Relaxed structures: W4Mo3

In W4Mo3, every Mo atom was replaced by Ti, Nb or Ru. Each began in the structure of W4Mo3, and the atoms and the lattice relaxed within its symmetry.

W4Mo3 (R3m), relaxed in SOGGA11 (VASP):
{"group": "R3m", "cell": {"a": 4.482, "c": 19.184}, "sites": [["Mo", "3a", 0, 0, 0.1427], ["Mo", "3a", 0, 0, 0.7145], ["Mo", "3a", 0, 0, 0.8571], ["W", "3a", 0, 0, 0.0002], ["W", "3a", 0, 0, 0.2856], ["W", "3a", 0, 0, 0.4287], ["W", "3a", 0, 0, 0.5712]]}

W4Mo3 (R3m), relaxed in LDA (VASP):
{"group": "R3m", "cell": {"a": 4.423, "c": 18.937}, "sites": [["Mo", "3a", 0, 0, 0.1428], ["Mo", "3a", 0, 0, 0.7144], ["Mo", "3a", 0, 0, 0.8571], ["W", "3a", 0, 0, 0.0001], ["W", "3a", 0, 0, 0.2857], ["W", "3a", 0, 0, 0.4286], ["W", "3a", 0, 0, 0.5713]]}

W4Mo3 (R3m), relaxed in r2SCAN+D3(BJ)-ATM+SOC (our DFT code):
{"group": "R3m", "cell": {"a": 4.463, "c": 19.117}, "sites": [["Mo", "3a", 0, 0, 0.1429], ["Mo", "3a", 0, 0, 0.7143], ["Mo", "3a", 0, 0, 0.8572], ["W", "3a", 0, 0, 0.0001], ["W", "3a", 0, 0, 0.2857], ["W", "3a", 0, 0, 0.4285], ["W", "3a", 0, 0, 0.5714]]}

W4Mo3 (R3m), relaxed in HSE06 (our DFT code):
{"group": "R3m", "cell": {"a": 4.455, "c": 19.126}, "sites": [["Mo", "3a", 0, 0, 0.143], ["Mo", "3a", 0, 0, 0.2856], ["Mo", "3a", 0, 0, 0.857], ["W", "3a", 0, 0, 0.4286], ["W", "3a", 0, 0, 0.5715], ["W", "3a", 0, 0, 0.7144], ["W", "3a", 0, 0, 0.9998]]}

W4Ti3 (R3m), relaxed in PBEsol (our DFT code):
{"group": "R3m", "cell": {"a": 4.477, "c": 18.941}, "sites": [["Ti", "3a", 0, 0, 0.1392], ["Ti", "3a", 0, 0, 0.2865], ["Ti", "3a", 0, 0, 0.8612], ["W", "3a", 0, 0, 0.0009], ["W", "3a", 0, 0, 0.431], ["W", "3a", 0, 0, 0.5683], ["W", "3a", 0, 0, 0.7128]]}

W4Ti3 (R3m), relaxed in r2SCAN+D3(BJ)-ATM+SOC (our DFT code):
{"group": "R3m", "cell": {"a": 4.494, "c": 19.042}, "sites": [["Ti", "3a", 0, 0, 0.1384], ["Ti", "3a", 0, 0, 0.7136], ["Ti", "3a", 0, 0, 0.8609], ["W", "3a", 0, 0, 0.2873], ["W", "3a", 0, 0, 0.432], ["W", "3a", 0, 0, 0.569], ["W", "3a", 0, 0, 0.9988]]}

W4Ti3 (R3m), relaxed in HSE06 (our DFT code):
{"group": "R3m", "cell": {"a": 4.495, "c": 19.169}, "sites": [["Ti", "3a", 0, 0, 0.1378], ["Ti", "3a", 0, 0, 0.2863], ["Ti", "3a", 0, 0, 0.863], ["W", "3a", 0, 0, 0.0014], ["W", "3a", 0, 0, 0.4317], ["W", "3a", 0, 0, 0.567], ["W", "3a", 0, 0, 0.7128]]}

W4Nb3 (R3m), relaxed in PBEsol (our DFT code):
{"group": "R3m", "cell": {"a": 4.519, "c": 19.404}, "sites": [["Nb", "3a", 0, 0, 0.1422], ["Nb", "3a", 0, 0, 0.713], ["Nb", "3a", 0, 0, 0.8591], ["W", "3a", 0, 0, 0.287], ["W", "3a", 0, 0, 0.4285], ["W", "3a", 0, 0, 0.5712], ["W", "3a", 0, 0, 0.999]]}

W4Nb3 (R3m), relaxed in SOGGA11 (VASP):
{"group": "R3m", "cell": {"a": 4.548, "c": 19.565}, "sites": [["Nb", "3a", 0, 0, 0.1407], ["Nb", "3a", 0, 0, 0.2869], ["Nb", "3a", 0, 0, 0.858], ["W", "3a", 0, 0, 0.0011], ["W", "3a", 0, 0, 0.4289], ["W", "3a", 0, 0, 0.5713], ["W", "3a", 0, 0, 0.7129]]}

W4Nb3 (R3m), relaxed in LDA (VASP):
{"group": "R3m", "cell": {"a": 4.501, "c": 19.322}, "sites": [["Nb", "3a", 0, 0, 0.1422], ["Nb", "3a", 0, 0, 0.7129], ["Nb", "3a", 0, 0, 0.8592], ["W", "3a", 0, 0, 0.2872], ["W", "3a", 0, 0, 0.4284], ["W", "3a", 0, 0, 0.5712], ["W", "3a", 0, 0, 0.9989]]}

W4Nb3 (R3m), relaxed in r2SCAN+D3(BJ)-ATM+SOC (our DFT code):
{"group": "R3m", "cell": {"a": 4.534, "c": 19.507}, "sites": [["Nb", "3a", 0, 0, 0.1422], ["Nb", "3a", 0, 0, 0.7129], ["Nb", "3a", 0, 0, 0.8593], ["W", "3a", 0, 0, 0.2872], ["W", "3a", 0, 0, 0.4284], ["W", "3a", 0, 0, 0.5713], ["W", "3a", 0, 0, 0.9988]]}

W4Nb3 (R3m), relaxed in HSE06 (our DFT code):
{"group": "R3m", "cell": {"a": 4.52, "c": 19.593}, "sites": [["Nb", "3a", 0, 0, 0.1417], ["Nb", "3a", 0, 0, 0.7129], ["Nb", "3a", 0, 0, 0.8597], ["W", "3a", 0, 0, 0.2873], ["W", "3a", 0, 0, 0.4287], ["W", "3a", 0, 0, 0.571], ["W", "3a", 0, 0, 0.9988]]}

W4Ru3 (R3m), relaxed in PBEsol (our DFT code):
{"group": "R3m", "cell": {"a": 4.388, "c": 18.85}, "sites": [["Ru", "3a", 0, 0, 0.1357], ["Ru", "3a", 0, 0, 0.7121], ["Ru", "3a", 0, 0, 0.8689], ["W", "3a", 0, 0, 0.0009], ["W", "3a", 0, 0, 0.2878], ["W", "3a", 0, 0, 0.4294], ["W", "3a", 0, 0, 0.5652]]}

W4Ru3 (R3m), relaxed in r2SCAN+D3(BJ)-ATM+SOC (our DFT code):
{"group": "R3m", "cell": {"a": 4.398, "c": 18.935}, "sites": [["Ru", "3a", 0, 0, 0.1348], ["Ru", "3a", 0, 0, 0.7125], ["Ru", "3a", 0, 0, 0.8694], ["W", "3a", 0, 0, 0.0005], ["W", "3a", 0, 0, 0.288], ["W", "3a", 0, 0, 0.4296], ["W", "3a", 0, 0, 0.5652]]}

W4Ru3 (R3m), relaxed in HSE06 (our DFT code):
{"group": "R3m", "cell": {"a": 4.387, "c": 18.981}, "sites": [["Ru", "3a", 0, 0, 0.1332], ["Ru", "3a", 0, 0, 0.7123], ["Ru", "3a", 0, 0, 0.871], ["W", "3a", 0, 0, 0.0006], ["W", "3a", 0, 0, 0.2887], ["W", "3a", 0, 0, 0.4297], ["W", "3a", 0, 0, 0.5645]]}

W4Ru3 (R3m), held on the lattice of W4Mo3, relaxed in r2SCAN (our DFT code):
{"group": "R3m", "cell": {"a": 4.472, "c": 19.15}, "sites": [["Ru", "3a", 0, 0, 0.1342], ["Ru", "3a", 0, 0, 0.7093], ["Ru", "3a", 0, 0, 0.872], ["W", "3a", 0, 0, 0.0016], ["W", "3a", 0, 0, 0.2885], ["W", "3a", 0, 0, 0.4292], ["W", "3a", 0, 0, 0.5651]]}

W4Ru3 (R3m), held on the lattice of W4Mo3, relaxed in PBEsol (our DFT code):
{"group": "R3m", "cell": {"a": 4.448, "c": 19.043}, "sites": [["Ru", "3a", 0, 0, 0.1357], ["Ru", "3a", 0, 0, 0.7086], ["Ru", "3a", 0, 0, 0.8718], ["W", "3a", 0, 0, 0.0024], ["W", "3a", 0, 0, 0.2881], ["W", "3a", 0, 0, 0.4287], ["W", "3a", 0, 0, 0.5647]]}

W4Ru3 (R3m), held on the lattice of W4Mo3, relaxed in r2SCAN+D3(BJ)-ATM+SOC (our DFT code):
{"group": "R3m", "cell": {"a": 4.463, "c": 19.117}, "sites": [["Ru", "3a", 0, 0, 0.1345], ["Ru", "3a", 0, 0, 0.7095], ["Ru", "3a", 0, 0, 0.872], ["W", "3a", 0, 0, 0.0018], ["W", "3a", 0, 0, 0.2883], ["W", "3a", 0, 0, 0.4289], ["W", "3a", 0, 0, 0.565]]}

W4Ru3 (R3m), held on the lattice of W4Mo3, relaxed in HSE06 (our DFT code):
{"group": "R3m", "cell": {"a": 4.455, "c": 19.124}, "sites": [["Ru", "3a", 0, 0, 0.1327], ["Ru", "3a", 0, 0, 0.7103], ["Ru", "3a", 0, 0, 0.8729], ["W", "3a", 0, 0, 0.0014], ["W", "3a", 0, 0, 0.289], ["W", "3a", 0, 0, 0.4289], ["W", "3a", 0, 0, 0.5649]]}
